Relaxed structures: LiCl

Biaxial strain was applied to LiCl in the (001) plane. Positive strain is tensile. The atoms and the rest of the lattice relaxed, so that the only stress is the imposed one.

LiCl (Fm-3m), +1.2% biaxial strain in the (001) plane, relaxed in PBEsol (VASP):
{"group": "I4/mmm", "cell": {"a": 3.621, "c": 5.022}, "sites": [["Cl", "2b", 0, 0, 0.5], ["Li", "2a", 0, 0, 0]]}

LiCl (Fm-3m), +1.2% biaxial strain in the (001) plane, relaxed in PBE (GPAW):
{"group": "I4/mmm", "cell": {"a": 3.681, "c": 5.095}, "sites": [["Cl", "2b", 0, 0, 0.5], ["Li", "2a", 0, 0, 0]]}

LiCl (Fm-3m), +2.4% biaxial strain in the (001) plane, relaxed in PBEsol (VASP):
{"group": "I4/mmm", "cell": {"a": 3.664, "c": 4.987}, "sites": [["Cl", "2b", 0, 0, 0.5], ["Li", "2a", 0, 0, 0]]}

LiCl (Fm-3m), +2.4% biaxial strain in the (001) plane, relaxed in PBE (GPAW):
{"group": "I4/mmm", "cell": {"a": 3.725, "c": 5.049}, "sites": [["Cl", "2b", 0, 0, 0.5], ["Li", "2a", 0, 0, 0]]}

LiCl (Fm-3m), +3.6% biaxial strain in the (001) plane, relaxed in PBEsol (VASP):
{"group": "I4/mmm", "cell": {"a": 3.707, "c": 4.952}, "sites": [["Cl", "2b", 0, 0, 0.5], ["Li", "2a", 0, 0, 0]]}

LiCl (Fm-3m), +3.6% biaxial strain in the (001) plane, relaxed in PBE (GPAW):
{"group": "I4/mmm", "cell": {"a": 3.768, "c": 5.007}, "sites": [["Cl", "2b", 0, 0, 0.5], ["Li", "2a", 0, 0, 0]]}

LiCl (Fm-3m), +3.6% biaxial strain in the (001) plane, other dimensions held, relaxed in PBEsol (VASP):
{"group": "I4/mmm", "cell": {"a": 3.707, "c": 5.061}, "sites": [["Cl", "2b", 0, 0, 0.5], ["Li", "2a", 0, 0, 0]]}

LiCl (Fm-3m), +3.6% biaxial strain in the (001) plane, other dimensions held, relaxed in PBE (GPAW):
{"group": "I4/mmm", "cell": {"a": 3.768, "c": 5.144}, "sites": [["Cl", "2b", 0, 0, 0.5], ["Li", "2a", 0, 0, 0]]}
